Computed properties of Mg2La3Cd (Amm2)

Mg2La3Cd was built from MgLa2 (C2/m) by replacing 25% of the La by Cd in an ordered pattern.

We optimised the atoms and lattice with plane-wave r2SCAN in VASP, keeping the symmetry. For comparison we relaxed it with PBEsol (VASP) and the machine-learned potential PET-OMat-S.

Computing times, on virtual CPUs of a shared Intel Xeon server
Method | k-points | One run
r2SCAN (VASP) | 6×7×7 | 4.7 min on 2 CPUs
PBEsol (VASP) | 6×7×7 | 4.6 min on 1 CPU
SCAN (VASP) | 6×7×7 | 14 min on 1 CPU
PET-OMat-S | n/a | under 1 s on 1 CPU
One run is the wall time to compute the 6-atom cell from scratch, at fixed geometry with those k-points, plus any analysis of its bands, orbitals and charges, which differs between methods.

The cell's proportions changed by 27% as it relaxed. The density of states is a broadened average over interpolated bands, and can be 20% or more from the value at the Fermi level itself.

The crystal is orthorhombic (Amm2). Its primitive cell in fractional coordinates:
a, b, c = 5.028, 5.049, 7.415 Å; α, β, γ = 109.91°, 90°, 90°
Mg 0 0.5098 0.0195
Mg 0.5 0.0083 0.0165
Cd 0.5 0.6501 0.3002
La 0 0.1564 0.3127
La 0 0.823 0.646
La 0.5 0.3525 0.7051

Property | r2SCAN | PBEsol | PET-OMat-S
Formation energy (eV/atom) | −0.133 | −0.109 | −0.110
Volume per atom (Å³) | 29.50 | 28.00 | 29.58
Bulk modulus (GPa) | n/a | n/a | 31
Density of states within 0.4 eV of E_F (states/eV per atom) | 0.94 | 0.98 | n/a

It has no band gap in r2SCAN, and the states at the Fermi level are mainly La d.

At 0 K, PET-OMat-S finds no imaginary vibration in a supercell of 48 atoms.